Relaxed structures: LiMn2N2F2

Biaxial strain was applied to LiMn2N2F2 in the (001) plane. Positive strain is tensile. Indices refer to the conventional cell of the ordered crystal (Cm). The atoms and the rest of the lattice relaxed, so that the only stress is the imposed one.

LiMn2N2F2 (Cm), -0.5% biaxial strain in the (001) plane, spin-polarized, not the ground state, relaxed in PBE (VASP):
{"group": "Cm", "cell": {"a": 9.743, "b": 6.152, "c": 6.619, "beta": 125.37}, "sites": [["F", "2a", 0.107, 0, 0.8664], ["F", "2a", 0.1567, 0.5, 0.3942], ["F", "4b", 0.3701, 0.2468, 0.9257], ["Li", "2a", 0.0129, 0, 0.0526], ["Li", "2a", 0.2436, 0.5, 0.1996], ["Mn", "2a", 0.3627, 0, 0.5276], ["Mn", "2a", 0.3837, 0, 0.1417], ["Mn", "4b", 0.1192, 0.2487, 0.6228], ["N", "2a", 0.0794, 0.5, 0.7805], ["N", "2a", 0.1619, 0, 0.4816], ["N", "4b", 0.3817, 0.2119, 0.3544]]}

LiMn2N2F2 (Cm), +0.5% biaxial strain in the (001) plane, spin-polarized, not the ground state, relaxed in PBE (VASP):
{"group": "Cm", "cell": {"a": 9.841, "b": 6.214, "c": 6.603, "beta": 125.69}, "sites": [["F", "2a", 0.1071, 0, 0.8664], ["F", "2a", 0.1545, 0.5, 0.3911], ["F", "4b", 0.3692, 0.247, 0.9254], ["Li", "2a", 0.0117, 0, 0.0505], ["Li", "2a", 0.2445, 0.5, 0.2018], ["Mn", "2a", 0.3634, 0, 0.5288], ["Mn", "2a", 0.3833, 0, 0.1409], ["Mn", "4b", 0.119, 0.2488, 0.6225], ["N", "2a", 0.0808, 0.5, 0.7805], ["N", "2a", 0.1639, 0, 0.4839], ["N", "4b", 0.3822, 0.2105, 0.3551]]}

LiMn2N2F2 (Cm), +1% biaxial strain in the (001) plane, spin-polarized, not the ground state, relaxed in PBE (VASP):
{"group": "Cm", "cell": {"a": 9.89, "b": 6.245, "c": 6.596, "beta": 125.86}, "sites": [["F", "2a", 0.3465, 0, 0.6104], ["F", "2a", 0.393, 0.5, 0.1338], ["F", "4b", 0.1312, 0.2529, 0.0747], ["Li", "2a", 0.2552, 0, 0.7972], ["Li", "2a", 0.4888, 0.5, 0.9505], ["Mn", "2a", 0.117, 0.5, 0.8594], ["Mn", "2a", 0.1363, 0.5, 0.4707], ["Mn", "4b", 0.3811, 0.2511, 0.3775], ["N", "2a", 0.3351, 0.5, 0.5149], ["N", "2a", 0.4185, 0, 0.2195], ["N", "4b", 0.1175, 0.2903, 0.6446]]}

LiMn2N2F2 (Cm), +1% biaxial strain in the (001) plane, other dimensions held, spin-polarized, not the ground state, relaxed in PBE (VASP):
{"group": "Cm", "cell": {"a": 9.89, "b": 6.245, "c": 6.633, "beta": 125.8}, "sites": [["F", "2a", 0.3466, 0, 0.6108], ["F", "2a", 0.3928, 0.5, 0.1338], ["F", "4b", 0.1316, 0.2533, 0.0739], ["Li", "2a", 0.2549, 0, 0.7964], ["Li", "2a", 0.4895, 0.5, 0.9523], ["Mn", "2a", 0.117, 0.5, 0.8586], ["Mn", "2a", 0.1364, 0.5, 0.4715], ["Mn", "4b", 0.3809, 0.2513, 0.3775], ["N", "2a", 0.3344, 0.5, 0.5139], ["N", "2a", 0.419, 0, 0.2213], ["N", "4b", 0.1172, 0.2903, 0.6443]]}
